WCrSb2 (P-6m2)

WCrSb2 was derived from WMoSb2 (P-6m2; itself made from MoP by substitution) by replacing Mo by Cr.

Method
PBE: plane-wave DFT (VASP), gave the structure
MACE-MPA-0: machine-learned potential, relaxed for itself
rSCAN: meta-GGA DFT (VASP), relaxed for itself

Computing times, on virtual CPUs of a shared server
Method | k-points | One run
PBE (VASP) | 13×13×5 | 3.6 min on 1 CPU
rSCAN (VASP) | 13×13×5 | 6.4 min on 2 CPUs
MACE-MPA-0 | n/a | under 1 s on 1 CPU
One run is the wall time to compute the 4-atom cell from scratch, at fixed geometry with those k-points, plus any analysis of its bands, orbitals and charges, which differs between methods.

A machine-learned potential finds that this structure, once disturbed, distorts and gains at least 17 meV per atom. The density of states is a broadened average over interpolated bands, and can be 20% or more from the value at the Fermi level itself. The Fermi velocity is from interpolated bands, which at times puts it 10 to 20% too low. Bulk WCrSb2 was computed with parallel spins. At its relaxed geometry under PBE, the lower of two antiparallel starts ends about 95 meV per magnetic atom lower, so the moment, gap and stability given are not the ground state's.

Properties
Property | PBE | MACE-MPA-0 | rSCAN
Formation energy (eV/atom) | 0.508 | 0.482 | n/a
Spin moment per atom (μB) | 0.68 | n/a | 0.99
Volume per atom (Å³) | 19.67 | 19.88 | n/a
Bulk modulus (GPa) | n/a | 76 | n/a
Density of states at E_F (states/eV per atom) | 0.65 | n/a | 0.29
Mean Fermi velocity (10⁵ m/s) | 2.9 | n/a | 2.7

It has no band gap in PBE, and the states at the Fermi level are mainly Cr d and W d.

Stability
At 0 K, MACE-MPA-0 finds it unstable, with imaginary vibration in a supercell of 16 atoms (down to 45i cm⁻¹). In PBE it is unstable against its elements.

Structure
data_WCrSb2
_symmetry_space_group_name_H-M 'P-6m2'
_symmetry_Int_Tables_number 187
_cell_length_a 3.453
_cell_length_b 3.453
_cell_length_c 7.62
_cell_angle_alpha 90
_cell_angle_beta 90
_cell_angle_gamma 120
loop_
_atom_site_label
_atom_site_fract_x
_atom_site_fract_y
_atom_site_fract_z
Cr1 0.6667 0.3333 0
Sb1 0 0 0.2488
W1 0.6667 0.3333 0.5